Relaxed structures: Mg3ZnO4

Hydrostatic pressure was applied to Mg3ZnO4. The atoms and the lattice relaxed at each pressure.

Mg3ZnO4 (Pmm2), relaxed in r2SCAN (VASP):
{"group": "Pmm2", "cell": {"a": 3.479, "b": 4.22, "c": 6.019}, "sites": [["Mg", "1a", 0, 0, 0.6681], ["Mg", "1b", 0, 0.5, 0.3328], ["Mg", "1d", 0.5, 0.5, 0.8341], ["O", "1a", 0, 0, 0.3366], ["O", "1b", 0, 0.5, 0.6675], ["O", "1c", 0.5, 0, 0.8296], ["O", "1d", 0.5, 0.5, 0.1665], ["Zn", "1c", 0.5, 0, 0.1649]]}

Mg3ZnO4 (Pmm2), at 4 GPa, relaxed in r2SCAN (VASP):
{"group": "Pmm2", "cell": {"a": 3.451, "b": 4.184, "c": 5.964}, "sites": [["Mg", "1a", 0, 0, 0.6682], ["Mg", "1b", 0, 0.5, 0.3328], ["Mg", "1d", 0.5, 0.5, 0.8338], ["O", "1a", 0, 0, 0.3368], ["O", "1b", 0, 0.5, 0.6675], ["O", "1c", 0.5, 0, 0.8293], ["O", "1d", 0.5, 0.5, 0.1666], ["Zn", "1c", 0.5, 0, 0.1651]]}

Mg3ZnO4 (Pmm2), at 4 GPa, relaxed in PBEsol (VASP):
{"group": "Pmm2", "cell": {"a": 3.461, "b": 4.194, "c": 5.966}, "sites": [["Mg", "1a", 0, 0, 0.6684], ["Mg", "1b", 0, 0.5, 0.332], ["Mg", "1d", 0.5, 0.5, 0.8341], ["O", "1a", 0, 0, 0.3357], ["O", "1b", 0, 0.5, 0.6675], ["O", "1c", 0.5, 0, 0.8299], ["O", "1d", 0.5, 0.5, 0.1669], ["Zn", "1c", 0.5, 0, 0.1654]]}

Mg3ZnO4 (Pmm2), at 8 GPa, relaxed in r2SCAN (VASP):
{"group": "Pmm2", "cell": {"a": 3.427, "b": 4.153, "c": 5.91}, "sites": [["Mg", "1a", 0, 0, 0.6684], ["Mg", "1b", 0, 0.5, 0.3326], ["Mg", "1d", 0.5, 0.5, 0.8334], ["O", "1a", 0, 0, 0.3369], ["O", "1b", 0, 0.5, 0.6676], ["O", "1c", 0.5, 0, 0.8289], ["O", "1d", 0.5, 0.5, 0.1666], ["Zn", "1c", 0.5, 0, 0.1656]]}

Mg3ZnO4 (Pmm2), at 8 GPa, relaxed in PBEsol (VASP):
{"group": "Pmm2", "cell": {"a": 3.434, "b": 4.161, "c": 5.912}, "sites": [["Mg", "1a", 0, 0, 0.6686], ["Mg", "1b", 0, 0.5, 0.3321], ["Mg", "1d", 0.5, 0.5, 0.8339], ["O", "1a", 0, 0, 0.3359], ["O", "1b", 0, 0.5, 0.6677], ["O", "1c", 0.5, 0, 0.8294], ["O", "1d", 0.5, 0.5, 0.1671], ["Zn", "1c", 0.5, 0, 0.1655]]}

Mg3ZnO4 (Pmm2), at 12 GPa, relaxed in r2SCAN (VASP):
{"group": "Pmm2", "cell": {"a": 3.406, "b": 4.124, "c": 5.862}, "sites": [["Mg", "1a", 0, 0, 0.6686], ["Mg", "1b", 0, 0.5, 0.3325], ["Mg", "1d", 0.5, 0.5, 0.8332], ["O", "1a", 0, 0, 0.3369], ["O", "1b", 0, 0.5, 0.6678], ["O", "1c", 0.5, 0, 0.8285], ["O", "1d", 0.5, 0.5, 0.1668], ["Zn", "1c", 0.5, 0, 0.1658]]}

Mg3ZnO4 (Pmm2), at 12 GPa, relaxed in PBEsol (VASP):
{"group": "Pmm2", "cell": {"a": 3.412, "b": 4.131, "c": 5.862}, "sites": [["Mg", "1a", 0, 0, 0.6688], ["Mg", "1b", 0, 0.5, 0.332], ["Mg", "1d", 0.5, 0.5, 0.8336], ["O", "1a", 0, 0, 0.3359], ["O", "1b", 0, 0.5, 0.6679], ["O", "1c", 0.5, 0, 0.8289], ["O", "1d", 0.5, 0.5, 0.1672], ["Zn", "1c", 0.5, 0, 0.1656]]}

Mg3ZnO4 (Pmm2), at 16 GPa, relaxed in r2SCAN (VASP):
{"group": "Pmm2", "cell": {"a": 3.388, "b": 4.097, "c": 5.814}, "sites": [["Mg", "1a", 0, 0, 0.669], ["Mg", "1b", 0, 0.5, 0.3322], ["Mg", "1d", 0.5, 0.5, 0.8327], ["O", "1a", 0, 0, 0.337], ["O", "1b", 0, 0.5, 0.6679], ["O", "1c", 0.5, 0, 0.8281], ["O", "1d", 0.5, 0.5, 0.1669], ["Zn", "1c", 0.5, 0, 0.1663]]}

Mg3ZnO4 (Pmm2), at 16 GPa, relaxed in PBEsol (VASP):
{"group": "Pmm2", "cell": {"a": 3.394, "b": 4.104, "c": 5.811}, "sites": [["Mg", "1a", 0, 0, 0.6691], ["Mg", "1b", 0, 0.5, 0.3318], ["Mg", "1d", 0.5, 0.5, 0.8332], ["O", "1a", 0, 0, 0.3358], ["O", "1b", 0, 0.5, 0.6683], ["O", "1c", 0.5, 0, 0.8283], ["O", "1d", 0.5, 0.5, 0.1675], ["Zn", "1c", 0.5, 0, 0.1659]]}
